Ru3Si2B2 (Cmmm)

Ru3Si2B2 was modelled from Ru3Al2B2 (Cmmm) by replacing Al by Si.

We optimised the atoms and lattice with plane-wave r2SCAN in our DFT code, keeping the symmetry. For comparison we relaxed it with the hybrid HSE06 (our DFT code), PBEsol (our DFT code) and the machine-learned potential PET-MAD-S 1.6.

Computing times, on virtual CPUs of a shared AMD EPYC server
Method | k-points | One run
r2SCAN (our DFT code) | 13×12×12 | 80 s on 1 CPU
PBEsol (our DFT code) | 13×12×12 | 51 s on 1 CPU
r2SCAN+SOC (our DFT code) | 13×12×12 | 1.7 min on 2 CPUs
TM (VASP) | 13×12×12 | not given
HSE06 (our DFT code) | 11×10×10 | 34 s on 8 CPUs
PET-MAD-S 1.6 | n/a | under 1 s on 1 CPU
PBEsol+DMFT (w2dynamics) | 12×12×12 | not given
One run is the wall time to compute the 7-atom cell from scratch, at fixed geometry with those k-points, plus any analysis of its bands, orbitals and charges, which differs between methods. DMFT's k-points and times are for primitive cells, which can have fewer atoms, and one run covers its bands and all the iterations of its loop.

A machine-learned potential finds that this structure, once disturbed, distorts and gains at least 227 meV per atom. HSE06 tends to make a metal's bands too wide and its moments too large, so a GGA is often nearer to measurement. The density of states is a broadened average over interpolated bands, and can be 20% or more from the value at the Fermi level itself.

The crystal is orthorhombic (Cmmm). Its primitive cell in POSCAR format:
Ru3Si2B2
1.0
0 0 -2.8509
-2.9859 0 0
-1.4929 8.9243 0
B Si Ru
2 2 3
Direct
0.5 0.7318 0.5364
0.5 0.2682 0.4636
0.5 0.5814 0.8372
0.5 0.4186 0.1628
0 0 0
0 0.8376 0.3248
0 0.1624 0.6752

At 0 K, r2SCAN finds a vibration that is very soft or unstable.

Property | Method and value
Formation energy (eV/atom) | r2SCAN gives −0.231, HSE06 gives −0.344, PBEsol gives −0.296, PET-MAD-S 1.6 gives −0.300
Volume per atom (Å³) | r2SCAN gives 10.85, HSE06 gives 10.72, PBEsol gives 10.73, PET-MAD-S 1.6 gives 10.83
Bulk modulus (GPa) | PET-MAD-S 1.6 gives 249
Density of states at E_F (states/eV per atom) | r2SCAN gives 0.29, HSE06 gives 0.17, PBEsol gives 0.49
Highest phonon at Γ (cm⁻¹) | HSE06 gives 1257, PBEsol gives 1000, PET-MAD-S 1.6 gives 1055

It has no band gap in r2SCAN, and the states at the Fermi level are mainly Ru d. It has none in HSE06 either. Dynamical mean-field theory (PBEsol+DMFT in w2dynamics; U = 4.7 eV and J = 0.62 eV on Ru d) describes the paramagnet at 600 K. Such results depend on U and J. The paramagnet is a Fermi liquid. It has a mass enhancement of 1.1 and no large unscreened d moment.